Relaxed structures: VZnGa2

The outermost plane of V on both faces of a (100) film of VZnGa2 was replaced by Ti, Nb or Mo. The film has 20 atoms in its cell. They relaxed, at the in-plane lattice that an earlier step gave it.

A (100) film of VZnGa2, about 9 Å thick, spin-polarized, relaxed in PBEsol:
20
Lattice="8.541 0 0 0 3.6268 0 0 0 20.2546" pbc="T T F"
Ga 6.296 0 6.339
Zn 2.274 0 6.462
Ga 8.27 1.813 6.498
V 4.352 1.813 6.574
V 0.01 0 8.303
Ga 4.33 0 8.349
Ga 2.11 1.813 8.264
Zn 6.427 1.813 8.343
Zn 2.164 0 10.127
Ga 6.474 0 10.127
Ga 0.062 1.813 10.127
V 4.3 1.813 10.127
Ga 4.33 0 11.906
Zn 6.427 1.813 11.912
V 0.01 0 11.952
Ga 2.11 1.813 11.991
V 4.352 1.813 13.681
Zn 2.274 0 13.792
Ga 8.27 1.813 13.757
Ga 6.296 0 13.916

A (100) film of VZnGa2, about 9 Å thick, spin-polarized, relaxed in r2SCAN (doubtful):
20
Lattice="8.541 0 0 0 3.6268 0 0 0 20.2546" pbc="T T F"
Ga 0.06 1.813 6.18
Zn 2.17 0 6.316
Ga 6.378 0 6.31
V 4.313 1.813 6.463
Ga 4.28 0 8.3
V 8.525 0 8.258
Ga 2.095 1.813 8.276
Zn 6.434 1.813 8.26
Zn 2.109 0 10.127
Ga 6.347 0 10.127
V 4.24 1.813 10.127
Ga 8.473 1.813 10.127
Ga 4.28 0 11.954
V 8.525 0 11.996
Ga 2.095 1.813 11.979
Zn 6.434 1.813 11.994
V 4.313 1.813 13.791
Zn 2.17 0 13.939
Ga 6.378 0 13.945
Ga 0.06 1.813 14.074

A (100) film of VZnGa2, about 9 Å thick, with Ti for the outermost V, spin-polarized, relaxed in PBEsol:
20
Lattice="8.541 0 0 0 3.6268 0 0 0 20.5786" pbc="T T F"
Zn 2.164 0 6.529
Ga 6.389 0 6.551
Ti 4.29 1.813 6.574
Ga 8.537 1.813 6.656
Ga 4.286 0 8.465
V 8.527 0 8.506
Ga 2.096 1.813 8.452
Zn 6.424 1.813 8.451
Zn 2.134 0 10.289
Ga 6.401 0 10.289
V 4.268 1.813 10.289
Ga 8.533 1.813 10.289
Ga 4.286 0 12.113
V 8.527 0 12.072
Ga 2.096 1.813 12.127
Zn 6.424 1.813 12.127
Ga 8.537 1.813 13.923
Zn 2.164 0 14.05
Ga 6.389 0 14.028
Ti 4.29 1.813 14.005

A (100) film of VZnGa2, about 9 Å thick, with Nb for the outermost V, spin-polarized, relaxed in PBEsol:
20
Lattice="8.541 0 0 0 3.6268 0 0 0 20.5786" pbc="T T F"
Zn 2.159 0 6.507
Ga 6.375 0 6.589
Nb 4.276 1.813 6.637
Ga 0.024 1.813 6.658
Ga 2.098 1.813 8.436
Ga 4.261 0 8.513
V 8.533 0 8.497
Zn 6.44 1.813 8.453
Zn 2.112 0 10.289
Ga 6.426 0 10.289
V 4.273 1.813 10.289
Ga 8.538 1.813 10.289
Ga 4.261 0 12.066
V 8.533 0 12.082
Ga 2.098 1.813 12.142
Zn 6.44 1.813 12.126
Ga 0.024 1.813 13.921
Nb 4.276 1.813 13.942
Ga 6.375 0 13.99
Zn 2.159 0 14.072

A (100) film of VZnGa2, about 9 Å thick, with Nb for the outermost V, spin-polarized, relaxed in r2SCAN (doubtful):
20
Lattice="8.541 0 0 0 3.6268 0 0 0 20.5786" pbc="T T F"
Zn 2.16 0 6.379
Ga 6.37 0 6.455
Nb 4.277 1.813 6.548
Ga 8.476 1.813 6.503
Ga 2.115 1.813 8.321
Ga 4.273 0 8.449
Zn 6.436 1.813 8.385
V 0.008 0 8.472
Zn 2.148 0 10.289
Ga 6.431 0 10.289
Ga 0.041 1.813 10.289
V 4.292 1.813 10.289
V 0.008 0 12.106
Ga 4.273 0 12.129
Zn 6.436 1.813 12.194
Ga 2.115 1.813 12.258
Nb 4.277 1.813 14.03
Ga 6.37 0 14.124
Ga 8.476 1.813 14.075
Zn 2.16 0 14.199

A (100) film of VZnGa2, about 9 Å thick, with Mo for the outermost V, spin-polarized, relaxed in PBEsol:
20
Lattice="8.541 0 0 0 3.6268 0 0 0 20.5786" pbc="T T F"
Ga 6.266 0 6.506
Zn 2.338 0 6.554
Ga 8.228 1.813 6.655
Mo 4.351 1.813 6.809
Ga 2.1 1.813 8.359
V 0.021 0 8.455
Zn 6.444 1.813 8.519
Ga 4.29 0 8.561
Zn 2.153 0 10.289
Ga 6.502 0 10.289
Ga 0.094 1.813 10.289
V 4.313 1.813 10.289
Ga 4.29 0 12.017
V 0.021 0 12.124
Zn 6.444 1.813 12.06
Ga 2.1 1.813 12.219
Mo 4.351 1.813 13.77
Ga 8.228 1.813 13.923
Zn 2.338 0 14.025
Ga 6.266 0 14.073
